Crystal record: Cs2CrO3 (Cmce)

The starting structure is that of Rb2TiO3 (Cmce), with Ti replaced by Cr, and Rb replaced by Cs.

VASP relaxed the atoms and the lattice in PBE+U, with PBE PAW potentials (O, Cr_pv, Cs_sv), a 520 eV cutoff, Gaussian smearing of 0.05 eV, U = 3.7 eV on Cr d and 4×4×2 k-points along the computed cell's own vectors. r2SCAN was run once at that geometry, with no U, from the same starting spins. Its potential for Cr has the 3p shell in the core. The spins are collinear and spin–orbit coupling is left out, so no moment has an orbital part. An atom's moment is the part within a sphere round it, so the atoms' moments needn't add up to the cell's. In a test, such moments on V to Ni lay typically 0.2 to 0.4 μB from measured ordered moments. In a test, a search of spin orders like the one below ended with antiparallel spins for three in four known antiferromagnets, and with parallel ones for seven in eight ferromagnets.

Computing times, on virtual CPUs of a shared Intel Xeon server
Method | k-points | Work | Runs | Total CPU time
PBE+U (VASP) | 4×4×2 | 1 cell of 24 atoms, relaxed | 9 | 6.4 h
r2SCAN (VASP) | 4×4×2 | 1 cell of 24 atoms, fixed geometry | 1 | 94 min
A total includes any relaxation, mostly from another method's geometry, and further runs for band edges, spin states, other properties or references, whose cells and meshes can differ.

The PBE+U formation energy is against the pure elements, each relaxed by the same method but with no U on Cr. It includes the fitted corrections of Wang et al. (2021) that the Materials Project uses: −0.687 eV for each O and −1.999 eV for each Cr. In a test on known compounds, such values lay typically 0.05 eV per atom from measured enthalpies, and over 0.18 in one case of ten. It doesn't show whether the crystal is stable against other compounds.

Net spin moment of the 24-atom cell: PBE+U gives 0.00 μB, r2SCAN gives 0.00 μB
Formation energy: PBE+U gives −1.957 eV/atom
Volume: PBE+U gives 23.01 Å³ per atom

In PBE+U the state given has antiparallel spins that cancel, and a gap at the computed k-points. Its spins started with sizes of 4 μB on Cr. The crystal was first relaxed from a start with parallel spins, and two other patterns of signs were then tried at that geometry. The lower lay 27 meV per atom of Cr below the first state, so it was relaxed in its turn and is the one given. The first had parallel spins, with a net moment of 8.00 μB for this cell. An order that wasn't tried may lie lower. The relaxation kept the symmetry of the atoms and their starting spins. Any distortions of under 0.02 Å were then averaged out.

The crystal is orthorhombic (Cmce). Its 24-atom cell in JSON:
{"lattice_angstrom": [[3.0317, -6.4203, 0.0], [3.0317, 6.4203, 0.0], [0.0, 0.0, 14.1849]], "species": ["O", "O", "O", "O", "O", "O", "O", "O", "O", "O", "O", "O", "Cr", "Cr", "Cr", "Cr", "Cs", "Cs", "Cs", "Cs", "Cs", "Cs", "Cs", "Cs"], "fractional": [[0.4857, 0.0143, 0.25], [0.0143, 0.4857, 0.75], [0.5143, 0.9857, 0.75], [0.9857, 0.5143, 0.25], [0.8936, 0.1064, 0.3576], [0.1064, 0.8936, 0.6424], [0.6064, 0.3936, 0.8576], [0.1794, 0.8206, 0.0777], [0.6794, 0.3206, 0.4223], [0.3206, 0.6794, 0.5777], [0.8206, 0.1794, 0.9223], [0.3936, 0.6064, 0.1424], [0.2617, 0.7383, 0.1758], [0.2383, 0.7617, 0.6758], [0.7383, 0.2617, 0.8242], [0.7617, 0.2383, 0.3242], [0.8613, 0.1387, 0.5734], [0.3613, 0.6387, 0.9266], [0.6387, 0.3613, 0.0734], [0.1387, 0.8613, 0.4266], [0.9465, 0.0535, 0.1408], [0.0535, 0.9465, 0.8592], [0.5535, 0.4465, 0.6408], [0.4465, 0.5535, 0.3592]]}

Spin moments in μB, in the same order of atoms:
PBE+U: 0.00 0.00 0.00 0.00 0.02 −0.02 0.02 −0.03 0.03 −0.03 0.03 −0.02 1.92 1.92 −1.92 −1.92 0.00 0.00 0.00 0.00 0.00 0.00 0.00 0.00
r2SCAN: 0.00 0.00 0.00 0.00 −0.02 0.02 −0.02 0.00 0.00 0.00 0.00 0.02 1.75 1.75 −1.75 −1.75 0.00 0.00 0.00 0.00 0.00 0.00 0.00 0.00